Relaxed structures: TiGe2

In TiGe2, one Ge atom in 24 was replaced by Al or Zn. All runs used one cell of 36 atoms, in which the atoms and the lattice relaxed.

Al substituting for Ge in TiGe2 (Fddd), 1 in 24, relaxed in PBEsol:
36
Lattice="0 8.52 0 7.4724 0 4.3718 7.4818 0 -4.3881" pbc="T T T"
Ge 7.507 1.43 -4.367
Ti 7.482 4.273 -4.385
Ge 7.504 7.095 -4.373
Al 8.726 0.702 -2.199
Ti 6.207 2.151 -2.198
Ge 8.726 3.534 -2.199
Ge 6.229 4.961 -2.195
Ti 8.726 6.325 -2.199
Ge 6.299 7.868 -2.188
Ge 11.152 7.868 -2.211
Ti 2.517 8.506 -0.059
Ge 4.985 1.42 -0.005
Ge 9.944 1.43 -0.032
Ge 2.489 2.795 0.006
Ge 7.481 2.795 -0.017
Ge 12.462 2.816 -0.014
Ti 4.985 4.25 -0.005
Ti 9.969 4.273 -0.014
Ge 2.503 5.689 -0.012
Ge 7.467 5.689 0.001
Ge 12.462 5.703 -0.014
Ge 4.985 7.099 -0.005
Ge 9.947 7.095 -0.026
Ti 7.452 8.506 0.048
Ti 12.462 8.505 -0.014
Ge 6.221 0.699 2.211
Ge 11.221 0.699 2.15
Ti 8.721 2.13 2.18
Ti 3.762 2.151 2.187
Ge 6.229 3.566 2.185
Ge 11.213 3.566 2.175
Ge 3.74 4.961 2.184
Ge 8.721 4.953 2.18
Ti 6.228 6.4 2.19
Ti 11.214 6.4 2.171
Ge 8.721 7.835 2.18

Zn substituting for Ge in TiGe2 (Fddd), 1 in 24, relaxed in PBEsol:
36
Lattice="0 8.5212 0 7.4787 0 4.3653 7.49 0 -4.3847" pbc="T T T"
Ti 7.489 4.272 -4.375
Ge 7.53 1.423 -4.346
Zn 8.735 0.702 -2.199
Ti 6.21 2.156 -2.194
Ge 8.735 3.517 -2.199
Ge 6.235 4.96 -2.194
Ti 8.735 6.318 -2.199
Ge 6.342 7.892 -2.192
Ge 11.127 7.892 -2.206
Ge 9.939 1.423 -0.052
Ti 2.52 8.512 -0.068
Ge 4.99 1.417 -0.006
Ge 2.489 2.79 0.007
Ge 7.491 2.79 -0.02
Ge 12.474 2.808 -0.016
Ti 4.99 4.25 -0.006
Ti 9.98 4.272 -0.022
Ge 2.508 5.695 -0.01
Ge 7.472 5.695 -0.003
Ge 12.474 5.713 -0.016
Ge 0.026 7.091 0.013
Ge 4.99 7.108 -0.006
Ge 9.953 7.091 -0.026
Ti 12.474 8.501 -0.016
Ti 7.459 8.512 0.055
Ge 11.231 0.7 2.137
Ge 6.227 0.7 2.216
Ti 8.729 2.12 2.176
Ti 3.77 2.156 2.181
Ge 6.24 3.569 2.183
Ge 11.218 3.569 2.17
Ge 8.729 4.945 2.176
Ge 3.744 4.96 2.181
Ti 6.233 6.404 2.186
Ti 11.225 6.404 2.167
Ge 8.729 7.839 2.176
